Relaxed structures: HfSnSe2Te2

Biaxial strain was applied to HfSnSe2Te2 in the (100) plane. Positive strain is tensile. Indices refer to the conventional cell of the ordered crystal (Pm). The atoms and the rest of the lattice relaxed, so that the only stress is the imposed one.

HfSnSe2Te2 (Pm), relaxed in r2SCAN+rVV10 (VASP):
{"group": "Pm", "cell": {"a": 6.64, "b": 3.834, "c": 6.993, "beta": 90.53}, "sites": [["Hf", "1b", 0.9756, 0.5, 0.5191], ["Se", "1a", 0.7568, 0, 0.6579], ["Se", "1b", 0.2375, 0.5, 0.811], ["Sn", "1a", 0.0241, 0, 0.002], ["Te", "1a", 0.2631, 0, 0.3498], ["Te", "1b", 0.743, 0.5, 0.1602]]}

HfSnSe2Te2 (Pm), -2.4% biaxial strain in the (100) plane, relaxed in r2SCAN+D3(BJ) (VASP):
{"group": "Pm", "cell": {"a": 6.724, "b": 3.739, "c": 6.817, "beta": 91.12}, "sites": [["Hf", "1b", 0.9782, 0.5, 0.5175], ["Se", "1a", 0.7562, 0, 0.6582], ["Se", "1b", 0.2397, 0.5, 0.8142], ["Sn", "1a", 0.0211, 0, 0.0005], ["Te", "1a", 0.2649, 0, 0.3508], ["Te", "1b", 0.7399, 0.5, 0.1587]]}

HfSnSe2Te2 (Pm), -2.4% biaxial strain in the (100) plane, relaxed in rev-vdW-DF2 (VASP):
{"group": "Pm", "cell": {"a": 6.628, "b": 3.743, "c": 6.881, "beta": 90.72}, "sites": [["Hf", "1b", 0.9701, 0.5, 0.519], ["Se", "1a", 0.7456, 0, 0.6629], ["Se", "1b", 0.2498, 0.5, 0.8009], ["Sn", "1a", 0.0308, 0, 0.0001], ["Te", "1a", 0.2691, 0, 0.3559], ["Te", "1b", 0.7345, 0.5, 0.1612]]}

HfSnSe2Te2 (Pm), -1.2% biaxial strain in the (100) plane, relaxed in r2SCAN+D3(BJ) (VASP):
{"group": "Pm", "cell": {"a": 6.671, "b": 3.785, "c": 6.901, "beta": 90.79}, "sites": [["Hf", "1b", 0.9774, 0.5, 0.5184], ["Se", "1a", 0.7566, 0, 0.6584], ["Se", "1b", 0.2389, 0.5, 0.8127], ["Sn", "1a", 0.0219, 0, 0.0007], ["Te", "1a", 0.264, 0, 0.3497], ["Te", "1b", 0.7411, 0.5, 0.1601]]}

HfSnSe2Te2 (Pm), -1.2% biaxial strain in the (100) plane, relaxed in rev-vdW-DF2 (VASP):
{"group": "Pm", "cell": {"a": 6.557, "b": 3.789, "c": 6.965, "beta": 90.24}, "sites": [["Hf", "1b", 0.9701, 0.5, 0.5203], ["Se", "1a", 0.7453, 0, 0.6629], ["Se", "1b", 0.2496, 0.5, 0.7994], ["Sn", "1a", 0.0308, 0, 0.0001], ["Te", "1a", 0.2686, 0, 0.3534], ["Te", "1b", 0.7355, 0.5, 0.1639]]}

HfSnSe2Te2 (Pm), +1.2% biaxial strain in the (100) plane, relaxed in r2SCAN+D3(BJ) (VASP):
{"group": "Pm", "cell": {"a": 6.552, "b": 3.877, "c": 7.068, "beta": 90.27}, "sites": [["Hf", "1b", 0.9774, 0.5, 0.52], ["Se", "1a", 0.7577, 0, 0.6576], ["Se", "1b", 0.2376, 0.5, 0.811], ["Sn", "1a", 0.0221, 0, 0.0008], ["Te", "1a", 0.2629, 0, 0.3473], ["Te", "1b", 0.7423, 0.5, 0.1632]]}

HfSnSe2Te2 (Pm), +1.2% biaxial strain in the (100) plane, relaxed in rev-vdW-DF2 (VASP):
{"group": "Pm", "cell": {"a": 6.372, "b": 3.881, "c": 7.134, "beta": 90.18}, "sites": [["Hf", "1b", 0.9767, 0.5, 0.4771], ["Se", "1a", 0.7457, 0, 0.3405], ["Se", "1b", 0.2516, 0.5, 0.1984], ["Sn", "1a", 0.0241, 0, 0.0032], ["Te", "1a", 0.2685, 0, 0.6531], ["Te", "1b", 0.7335, 0.5, 0.8278]]}

HfSnSe2Te2 (Pm), +2.4% biaxial strain in the (100) plane, relaxed in r2SCAN+D3(BJ) (VASP):
{"group": "Pm", "cell": {"a": 6.436, "b": 3.923, "c": 7.152, "beta": 90.04}, "sites": [["Hf", "1b", 0.9813, 0.5, 0.4788], ["Se", "1a", 0.7582, 0, 0.3423], ["Se", "1b", 0.2394, 0.5, 0.1887], ["Sn", "1a", 0.0181, 0, 0.0021], ["Te", "1a", 0.2632, 0, 0.6564], ["Te", "1b", 0.7398, 0.5, 0.8318]]}

HfSnSe2Te2 (Pm), +2.4% biaxial strain in the (100) plane, relaxed in rev-vdW-DF2 (VASP):
{"group": "Pm", "cell": {"a": 6.251, "b": 3.927, "c": 7.219, "beta": 90.57}, "sites": [["Hf", "1b", 0.9833, 0.5, 0.4756], ["Se", "1a", 0.7469, 0, 0.3413], ["Se", "1b", 0.2543, 0.5, 0.1965], ["Sn", "1a", 0.017, 0, 0.0078], ["Te", "1a", 0.2685, 0, 0.6589], ["Te", "1b", 0.73, 0.5, 0.8198]]}

HfSnSe2Te2 (Pm), +2.4% biaxial strain in the (100) plane, relaxed in r2SCAN+rVV10 (VASP):
{"group": "Pm", "cell": {"a": 6.464, "b": 3.927, "c": 7.16, "beta": 90.04}, "sites": [["Hf", "1b", 0.9798, 0.5, 0.5212], ["Se", "1a", 0.758, 0, 0.6576], ["Se", "1b", 0.2389, 0.5, 0.8106], ["Sn", "1a", 0.0197, 0, 0.9987], ["Te", "1a", 0.2628, 0, 0.3449], ["Te", "1b", 0.7408, 0.5, 0.167]]}

HfSnSe2Te2 (Pm), +2.4% biaxial strain in the (100) plane, other dimensions held, relaxed in r2SCAN+D3(BJ) (VASP):
{"group": "Pm", "cell": {"a": 6.617, "b": 3.923, "c": 7.152, "beta": 90.53}, "sites": [["Hf", "1b", 0.9791, 0.5, 0.5203], ["Se", "1a", 0.7634, 0, 0.6541], ["Se", "1b", 0.2321, 0.5, 0.8131], ["Sn", "1a", 0.0205, 0, 0.0017], ["Te", "1a", 0.2591, 0, 0.3474], ["Te", "1b", 0.7459, 0.5, 0.1634]]}

HfSnSe2Te2 (Pm), +2.4% biaxial strain in the (100) plane, other dimensions held, relaxed in rev-vdW-DF2 (VASP):
{"group": "Pm", "cell": {"a": 6.468, "b": 3.927, "c": 7.219, "beta": 90.05}, "sites": [["Hf", "1b", 0.9795, 0.5, 0.4769], ["Se", "1a", 0.7532, 0, 0.3436], ["Se", "1b", 0.2451, 0.5, 0.1965], ["Sn", "1a", 0.0207, 0, 0.0033], ["Te", "1a", 0.2632, 0, 0.654], ["Te", "1b", 0.7383, 0.5, 0.8258]]}
